Relaxed structures: Sc2S3

In Sc2S3, one Sc atom in 16 (site 1 of 2) was replaced by V or Au. All runs used one cell of 40 atoms, in which the atoms and the lattice relaxed.

V substituting for Sc (site 1 of 2) in Sc2S3 (Fddd), 1 in 16, spin-polarized, relaxed in HSE06:
40
Lattice="-7.4049 0.0082 0 -0.0114 10.3957 0 0.0057 -5.1978 -10.9861" pbc="T T T"
S -1.774 0.004 -10.974
S -1.934 5.198 -10.974
Sc -5.551 -2.593 -10.937
Sc -1.854 2.601 -10.876
S -3.64 -2.651 -9.216
S -0.057 -2.543 -9.216
S -7.307 2.562 -9.16
S -3.806 2.648 -9.16
Sc -7.385 0.024 -9.143
Sc -3.728 5.187 -9.143
Sc -1.848 -2.597 -7.333
S -1.78 -0.051 -7.269
S -5.603 0.145 -7.276
V -5.556 2.605 -7.3
S -5.51 5.065 -7.276
S -1.929 5.253 -7.269
Sc -3.704 0.009 -5.561
S -7.282 2.601 -5.573
S -3.831 2.609 -5.573
Sc -7.409 5.201 -5.561
S -3.631 -2.595 -5.496
S -0.066 -2.599 -5.496
Sc -7.397 0.007 -5.452
Sc -3.716 5.203 -5.452
S -1.915 -0.044 -3.733
S -5.486 0.059 -3.731
Sc -5.556 2.605 -3.674
S -5.627 5.151 -3.731
S -1.793 5.245 -3.733
Sc -1.86 7.799 -3.649
Sc -3.7 -0.003 -1.83
S -3.768 2.55 -1.782
S -7.345 2.66 -1.782
Sc -0.008 5.204 -1.83
S -0.087 7.748 -1.741
S -3.633 7.85 -1.741
Sc -1.854 2.601 -0.051
S -5.486 0.005 -0.004
S -5.627 5.205 -0.004
Sc -5.562 7.803 -0.019

V substituting for Sc (site 1 of 2) in Sc2S3 (Fddd), 1 in 16, spin-polarized, relaxed in PBEsol:
40
Lattice="-7.3016 0.0169 0 -0.0236 10.2512 0 0.0118 -5.1256 -10.8198" pbc="T T T"
Sc -5.47 -2.55 -10.782
S -1.778 0.006 -10.803
Sc -5.482 2.575 -10.817
S -1.884 5.128 -10.803
Sc -1.831 2.567 -10.696
S -3.609 -2.59 -9.054
S -0.03 -2.528 -9.054
Sc -7.273 0.038 -8.995
S -7.223 2.579 -8.964
S -3.741 2.572 -8.964
Sc -3.691 5.113 -8.995
Sc -1.819 -2.559 -7.226
S -1.771 -0.019 -7.186
S -5.493 0.134 -7.195
V -5.482 2.575 -7.212
S -5.472 5.017 -7.195
S -1.891 5.153 -7.186
Sc -3.645 0.02 -5.478
S -7.198 2.569 -5.52
S -3.766 2.582 -5.52
Sc -0.017 5.114 -5.478
S -3.606 -2.551 -5.411
Sc -7.284 0.008 -5.384
Sc -3.681 5.143 -5.384
S -0.056 7.685 -5.411
S -5.424 0.043 -3.661
S -1.861 -0.016 -3.656
S -5.541 5.108 -3.661
S -1.801 5.15 -3.656
Sc -5.482 2.575 -3.619
Sc -1.843 7.693 -3.587
Sc -3.644 -0.001 -1.806
S -3.698 2.543 -1.782
S -7.266 2.607 -1.782
Sc -0.019 5.135 -1.806
S -3.612 7.719 -1.72
S -0.075 7.666 -1.72
Sc -1.831 2.567 -0.041
S -5.522 5.144 -0.002
S -5.466 10.258 -0.002

V substituting for Sc (site 1 of 2) in Sc2S3 (Fddd), 1 in 16, spin-polarized, relaxed in r2SCAN:
40
Lattice="-7.4018 0.0099 0 -0.0138 10.4086 0 0.0069 -5.2043 -10.9768" pbc="T T T"
S -1.776 0.004 -10.961
S -1.932 5.205 -10.961
Sc -5.548 -2.595 -10.93
Sc -1.854 2.605 -10.857
S -3.644 -2.647 -9.206
S -0.05 -2.552 -9.206
Sc -7.369 0.026 -9.124
S -7.305 2.579 -9.13
S -3.805 2.641 -9.13
Sc -3.741 5.193 -9.124
Sc -1.847 -2.6 -7.334
S -1.783 -0.044 -7.271
S -5.593 0.113 -7.272
V -5.555 2.61 -7.279
S -5.516 5.106 -7.272
S -1.925 5.254 -7.271
Sc -3.706 0.008 -5.568
S -7.279 2.604 -5.589
S -3.831 2.615 -5.589
Sc -7.404 5.211 -5.568
S -3.633 -2.595 -5.49
Sc -7.386 -0.007 -5.452
Sc -3.724 5.226 -5.452
S -0.075 7.804 -5.49
S -1.908 -0.041 -3.727
S -5.487 0.06 -3.724
Sc -5.555 2.61 -3.662
S -5.622 5.159 -3.724
S -1.8 5.25 -3.727
Sc -1.861 7.809 -3.642
Sc -3.694 -0.004 -1.832
S -3.76 2.559 -1.794
S -7.349 2.66 -1.794
Sc -0.014 5.213 -1.832
S -0.082 7.763 -1.737
S -3.639 7.855 -1.737
Sc -1.854 2.605 -0.051
S -5.492 0.005 -0.006
S -5.617 5.214 -0.006
Sc -5.562 7.814 -0.014

V substituting for Sc (site 1 of 2) in Sc2S3 (Fddd), 1 in 16, spin-polarized, relaxed in r2SCAN+D3(BJ):
40
Lattice="-7.3454 0.0108 0 -0.0151 10.3366 0 0.0075 -5.1683 -10.9132" pbc="T T T"
Sc -5.505 -2.576 -10.872
S -1.778 0.004 -10.897
S -1.902 5.17 -10.897
Sc -1.84 2.587 -10.797
S -3.626 -2.617 -9.143
S -0.039 -2.546 -9.143
Sc -7.313 0.027 -9.072
S -7.259 2.574 -9.067
S -3.766 2.611 -9.067
Sc -3.713 5.158 -9.072
Sc -1.833 -2.581 -7.29
S -1.778 -0.032 -7.239
S -5.539 0.103 -7.241
V -5.513 2.592 -7.243
S -5.486 5.082 -7.241
S -1.902 5.205 -7.239
S -7.238 2.587 -5.556
S -3.787 2.598 -5.556
S -3.621 -2.576 -5.458
Sc -3.675 0.01 -5.53
Sc -7.351 5.175 -5.53
S -0.06 7.749 -5.458
Sc -7.329 -0.004 -5.425
Sc -3.697 5.189 -5.425
S -5.455 0.048 -3.692
S -1.882 -0.028 -3.695
S -5.571 5.136 -3.692
S -1.798 5.201 -3.695
Sc -5.513 2.592 -3.64
Sc -1.848 7.755 -3.62
Sc -3.666 -0.003 -1.822
S -7.304 2.631 -1.794
S -3.722 2.553 -1.794
Sc -0.015 5.177 -1.822
S -0.073 7.721 -1.736
S -3.622 7.789 -1.736
S -5.466 0.006 -0.006
Sc -1.84 2.587 -0.046
S -5.56 5.179 -0.006
Sc -5.52 7.761 -0.011

Au substituting for Sc (site 1 of 2) in Sc2S3 (Fddd), 1 in 16, relaxed in HSE06:
40
Lattice="-7.4445 0.0071 0.0907 -0.0101 10.3637 -0.0043 0.1407 -5.1771 -11.1134" pbc="T T T"
Sc -5.449 -2.607 -10.96
S -5.521 -0.015 -10.999
S -3.438 2.63 -9.436
S -3.517 -2.673 -9.28
S 0.063 -2.513 -9.289
Sc 0.102 0.039 -9.265
Sc -3.546 5.11 -9.266
S -7.086 2.579 -9.23
Sc -1.745 -2.587 -7.384
S -1.734 -0.031 -7.333
Au -5.6 2.611 -7.289
S -5.491 4.99 -7.299
S -1.899 5.221 -7.274
S -5.614 0.216 -7.247
S -3.582 -2.572 -5.564
Sc -3.658 0.003 -5.581
S -3.922 2.62 -5.593
Sc -0.003 5.074 -5.573
Sc 0.001 0.073 -5.467
S -0.017 7.775 -5.543
Sc -3.706 5.23 -5.439
S -0.177 2.572 -5.224
S -1.917 -0.038 -3.742
S -5.456 0.052 -3.739
S -5.634 5.127 -3.697
S -1.794 5.258 -3.733
Sc -1.786 7.79 -3.693
Sc -5.669 2.589 -3.58
Sc -3.699 0.02 -1.832
S -3.585 7.84 -1.806
S -3.818 2.562 -1.723
Sc -7.417 5.197 -1.744
S -7.419 7.732 -1.714
S -7.385 2.647 -1.637
S -1.899 0.054 0.002
Sc -1.873 2.625 -0.015
S -1.759 5.215 -0.014
Sc -5.431 7.735 0.005
Sc -1.792 7.847 0.003
S -5.472 10.336 0.034

Au substituting for Sc (site 1 of 2) in Sc2S3 (Fddd), 1 in 16, relaxed in PBEsol:
40
Lattice="-7.3471 0.0061 0.0784 -0.0086 10.2334 -0.0012 0.1215 -5.1153 -10.9707" pbc="T T T"
S -5.443 -0.02 -10.865
Sc -5.4 -2.581 -10.84
S -3.419 2.57 -9.288
S 0.062 -2.508 -9.153
S -3.512 -2.624 -9.145
Sc 0.079 0.036 -9.143
S -7.05 2.567 -9.107
Sc -3.527 5.04 -9.14
Sc -1.735 -2.56 -7.301
S -1.735 -0.011 -7.263
S -5.523 0.18 -7.186
Au -5.558 2.58 -7.175
S -5.443 4.964 -7.226
S -1.862 5.13 -7.204
S -3.565 -2.538 -5.493
Sc -3.608 0.005 -5.502
S -3.821 2.588 -5.517
Sc 0 5.023 -5.502
S 0.008 7.674 -5.475
Sc 0.005 0.06 -5.415
Sc -3.656 5.165 -5.372
S -0.205 2.539 -5.168
S -5.406 0.029 -3.682
S -1.874 -0.019 -3.675
S -1.789 5.172 -3.664
S -5.545 5.081 -3.639
Sc -1.761 7.692 -3.641
Sc -5.586 2.555 -3.547
Sc -3.65 0.016 -1.817
S -3.557 7.716 -1.795
S -3.753 2.549 -1.728
S -7.312 2.592 -1.654
Sc -7.32 5.13 -1.734
S -7.308 7.655 -1.722
S -1.855 0.049 0.002
Sc -1.852 2.589 -0.011
S -1.767 5.147 -0.017
Sc -5.369 7.64 0.001
Sc -1.767 7.74 0.007
S -5.432 10.206 0.028

Au substituting for Sc (site 1 of 2) in Sc2S3 (Fddd), 1 in 16, relaxed in r2SCAN:
40
Lattice="-7.4407 0.0075 0.0859 -0.0106 10.3675 -0.0026 0.1336 -5.1809 -11.1203" pbc="T T T"
Sc -5.453 -2.608 -10.972
S -5.52 -0.014 -11.01
S -3.451 2.623 -9.435
S -3.529 -2.67 -9.283
S 0.063 -2.522 -9.289
Sc 0.093 0.037 -9.267
Sc -3.556 5.11 -9.266
S -7.11 2.585 -9.234
Sc -1.749 -2.59 -7.395
S -1.742 -0.026 -7.344
S -5.605 0.205 -7.263
Au -5.596 2.614 -7.296
S -5.498 5.007 -7.312
S -1.895 5.216 -7.287
S -3.591 -2.574 -5.569
Sc -3.658 0.002 -5.582
S -3.9 2.621 -5.593
Sc -0.005 5.078 -5.578
Sc 0 0.069 -5.474
S -0.015 7.777 -5.548
Sc -3.705 5.232 -5.443
S -0.179 2.572 -5.237
S -5.463 0.048 -3.737
S -1.913 -0.036 -3.74
S -5.628 5.134 -3.699
S -1.802 5.255 -3.73
Sc -1.787 7.792 -3.691
Sc -5.664 2.59 -3.584
Sc -3.699 0.019 -1.838
Sc -7.413 5.201 -1.751
S -3.593 7.836 -1.808
S -7.387 2.644 -1.65
S -3.808 2.567 -1.734
S -7.415 7.74 -1.725
S -1.896 0.051 0.003
Sc -1.872 2.623 -0.014
S -1.765 5.214 -0.013
Sc -5.437 7.741 0.004
Sc -1.795 7.846 0.006
S -5.478 10.342 0.034

Au substituting for Sc (site 1 of 2) in Sc2S3 (Fddd), 1 in 16, relaxed in r2SCAN+D3(BJ):
40
Lattice="-7.3815 0.0075 0.0816 -0.0105 10.2978 -0.0006 0.1269 -5.1482 -11.0484" pbc="T T T"
Sc -5.417 -2.594 -10.908
S -5.468 -0.017 -10.942
S -3.429 2.59 -9.358
S -3.52 -2.643 -9.212
S 0.067 -2.519 -9.219
Sc 0.086 0.036 -9.205
S -7.08 2.58 -9.168
Sc -3.539 5.072 -9.199
Sc -1.74 -2.574 -7.351
S -1.739 -0.015 -7.308
S -5.466 4.99 -7.275
S -1.871 5.168 -7.251
S -5.548 0.19 -7.232
Au -5.555 2.597 -7.248
S -3.848 2.602 -5.555
S -3.579 -2.557 -5.533
Sc -3.629 0.003 -5.543
Sc -0.003 5.05 -5.54
S 0 7.723 -5.513
Sc 0.003 0.065 -5.447
Sc -3.677 5.195 -5.412
S -0.191 2.556 -5.209
S -5.431 0.034 -3.706
S -1.886 -0.026 -3.705
S -5.573 5.11 -3.667
S -1.797 5.207 -3.694
Sc -1.775 7.739 -3.664
Sc -5.616 2.571 -3.566
Sc -3.669 0.017 -1.826
S -3.577 7.771 -1.802
S -7.34 2.614 -1.654
S -3.769 2.56 -1.736
Sc -7.357 5.165 -1.747
S -7.348 7.699 -1.727
S -1.868 0.048 0.005
Sc -1.859 2.604 -0.011
S -1.768 5.178 -0.013
Sc -5.399 7.689 0.007
Sc -1.779 7.789 0.009
S -5.453 10.273 0.034
